Relaxed structures: LiInO2

The amount of Zn in LiInO2 was varied, by putting it in place of one Li atom in cells of 32 and 16 atoms. In each cell the atoms and the lattice relaxed.

Zn substituting for Li in LiInO2 (I41/amd), 12.5% Zn, relaxed in PBE (VASP):
32
Lattice="-4.4315 -4.3948 0 4.4315 -4.3948 0 0 -4.3948 9.5504" pbc="T T T"
Zn 0 -8.79 0.188
O -2.19 -4.395 0.182
Li 0 -4.395 0.234
O 2.19 -4.395 0.182
O -2.216 -6.592 2.211
O 2.216 -6.592 2.211
O 0 -8.79 2.424
In -2.199 -4.395 2.42
In 2.199 -4.395 2.42
Li 0 -6.59 2.502
O 0 -4.395 2.481
Li 0 -2.2 2.502
O -2.221 -4.395 4.615
O 2.221 -4.395 4.615
Li -2.216 -6.592 4.749
Li 2.216 -6.592 4.749
In 0 -4.395 4.745
In 0 -8.79 4.753
O 0 -10.984 4.854
O 0 -6.596 4.854
O 0 -4.395 6.943
Li -2.203 -8.79 7.05
O 0 -8.79 6.962
Li 2.203 -8.79 7.05
In 0 -10.989 7.115
In 0 -6.59 7.115
O -2.216 -6.592 7.314
O 2.216 -6.592 7.314
O 0 -11.136 9.38
O 0 -6.444 9.38
In -2.216 -6.592 9.527
In 2.216 -6.592 9.527

Zn substituting for Li in LiInO2 (I41/amd), 25% Zn, relaxed in PBE (VASP):
16
Lattice="2.2362 -2.2362 4.6829 -2.2362 2.2362 4.6829 -4.4719 -4.4719 0" pbc="T T T"
In -2.236 -2.236 0
Zn 0 0 0
O -2.236 -2.236 2.244
In -2.225 -4.461 2.341
Li -4.466 -2.23 2.341
Li -0.006 -2.242 2.341
In -2.247 -0.01 2.341
O 0 0 2.4
O -2.236 -4.533 4.588
O -2.236 0.061 4.588
Li -2.236 -2.236 4.683
In 0 0 4.683
O -4.533 -2.236 4.778
O 0.061 -2.236 4.778
O 0 0 6.966
O -2.236 -2.236 7.122
